Relaxed structures: NbOI3

The amount of Br in NbOI3 was varied, by putting it in place of one I atom (site 3 of 3) in cells of 30, 20 and 10 atoms. In each cell the atoms and the lattice relaxed.

Br substituting for I (site 3 of 3) in NbOI3 (C2), 5.56% Br, relaxed in r2SCAN+rVV10:
30
Lattice="-7.2569 5.892 -0.0567 7.2565 5.8916 0.0574 -0.9664 -5.8924 -10.9072" pbc="T T T"
I -2.786 -1.731 -10.43
I 4.471 0.232 -10.374
I -2.799 2.197 -10.433
O -0.453 -3.751 -8.863
O -0.456 0.175 -8.869
O -0.455 4.105 -8.867
Nb -0.424 -1.952 -8.758
Nb -0.424 1.976 -8.771
Nb -0.423 5.904 -8.759
I -5.229 0.207 -7.776
I 2.027 -1.755 -7.719
I 2.029 2.171 -7.739
I -1.918 -1.766 -6.562
I -1.914 2.168 -6.572
I -1.917 6.099 -6.563
I 0.975 0.214 -4.321
I 0.978 4.118 -4.32
I 0.932 8.059 -4.34
I -3 4.165 -3.195
I 4.252 6.077 -3.139
Br 4.41 2.17 -3.045
Nb -0.554 0.004 -2.15
Nb -0.585 7.863 -2.161
O -0.538 2.137 -2.05
Nb -0.553 3.933 -2.149
O -0.53 6.071 -2.048
O -0.521 9.991 -2.045
I 1.81 4.158 -0.483
I -5.445 6.132 -0.539
I 1.793 8.088 -0.497

Br substituting for I (site 3 of 3) in NbOI3 (C2), 5.56% Br, relaxed in rVV10:
30
Lattice="-7.2301 5.8985 -0.0801 7.2309 5.8997 0.0818 -0.9989 -5.9007 -10.9757" pbc="T T T"
I -2.851 -1.752 -10.491
I -2.866 2.181 -10.493
I 4.38 0.215 -10.41
O -0.483 -3.762 -8.899
O -0.486 0.169 -8.904
O -0.485 4.104 -8.903
Nb -0.454 -1.91 -8.796
Nb -0.454 2.023 -8.81
Nb -0.452 5.956 -8.797
I -5.197 0.195 -7.82
I 2.034 2.163 -7.759
I 2.033 -1.768 -7.74
I -1.948 -1.78 -6.552
I -1.945 2.16 -6.565
I -1.946 6.098 -6.553
I 0.981 0.207 -4.394
I 0.985 4.111 -4.392
I 0.929 8.06 -4.414
I -3.036 4.16 -3.243
I 4.191 6.076 -3.162
Br 4.34 2.162 -3.072
Nb -0.555 0.045 -2.18
Nb -0.554 3.979 -2.178
Nb -0.593 7.914 -2.192
O -0.54 2.134 -2.082
O -0.532 6.072 -2.08
O -0.524 9.997 -2.077
I -5.383 6.121 -0.573
I 1.846 4.144 -0.493
I 1.825 8.08 -0.507

Br substituting for I (site 3 of 3) in NbOI3 (C2), 8.33% Br, relaxed in r2SCAN+rVV10:
20
Lattice="-7.2382 -1.9658 -0.0711 -0.0026 -7.853 -0.0003 0.9844 -1.9625 10.8954" pbc="T T T"
I -1.823 -7.618 0.474
I -1.834 -3.693 0.466
O -6.734 -7.679 1.967
O -6.735 -3.751 1.972
Nb -6.703 -9.804 2.078
Nb -6.705 -5.878 2.066
I -4.251 -9.611 3.113
I -4.251 -5.686 3.097
I -0.954 -3.727 4.34
I -0.951 -7.643 4.35
I -5.294 -7.643 6.499
I -5.276 -3.738 6.504
I -2.021 -9.601 7.702
Br -1.859 -5.682 7.781
Nb 0.4 -5.883 8.729
Nb 0.432 -1.96 8.746
O 0.449 -7.676 8.84
O 0.454 -3.754 8.847
I -4.465 -7.62 10.327
I -4.445 -3.697 10.342

Br substituting for I (site 3 of 3) in NbOI3 (C2), 8.33% Br, relaxed in rVV10:
20
Lattice="-7.2079 -1.9703 -0.092 -0.0049 -7.8622 -0.0014 1.01 -1.963 10.9655" pbc="T T T"
I -1.858 -7.645 0.48
I -1.87 -3.715 0.472
O -6.706 -7.695 1.979
O -6.706 -3.763 1.985
Nb -6.675 -9.771 2.087
Nb -6.676 -5.841 2.073
I -4.186 -9.635 3.137
I -4.186 -5.705 3.12
I -0.949 -7.659 4.43
I -0.952 -3.742 4.419
I -5.237 -7.659 6.474
I -5.213 -3.755 6.479
I -2.033 -9.619 7.726
Br -1.876 -5.696 7.802
Nb 0.418 -5.848 8.767
Nb 0.458 -1.92 8.786
O 0.471 -7.69 8.874
O 0.477 -3.764 8.883
I -4.38 -7.647 10.365
I -4.355 -3.722 10.382

Br substituting for I (site 3 of 3) in NbOI3 (C2), 16.7% Br, relaxed in r2SCAN+rVV10:
10
Lattice="-0.0005 -3.9265 -0.0001 -7.1594 1.962 -0.1049 -1.0259 -1.9635 -10.8505" pbc="T T T"
I -2.863 -1.73 -10.399
O -7.707 -1.787 -8.92
Nb -7.673 0.013 -8.816
I -5.221 -3.719 -7.788
I -1.978 -1.759 -6.494
I -6.152 -1.763 -4.404
Br -2.836 -3.713 -3.126
Nb -0.581 -3.928 -2.171
O -0.54 -1.79 -2.062
I -5.379 -1.731 -0.598

Br substituting for I (site 3 of 3) in NbOI3 (C2), 16.7% Br, relaxed in rVV10:
10
Lattice="-0.0008 -3.9335 -0.0006 -7.1305 1.9649 -0.1223 -1.0477 -1.9686 -10.9153" pbc="T T T"
I -2.917 -1.75 -10.458
O -7.702 -1.797 -8.969
Nb -7.667 0.055 -8.867
I -5.179 -3.737 -7.827
I -1.993 -1.772 -6.477
I -6.111 -1.775 -4.488
Br -2.876 -3.729 -3.174
Nb -0.586 -3.9 -2.205
O -0.544 -1.801 -2.098
I -5.321 -1.751 -0.627
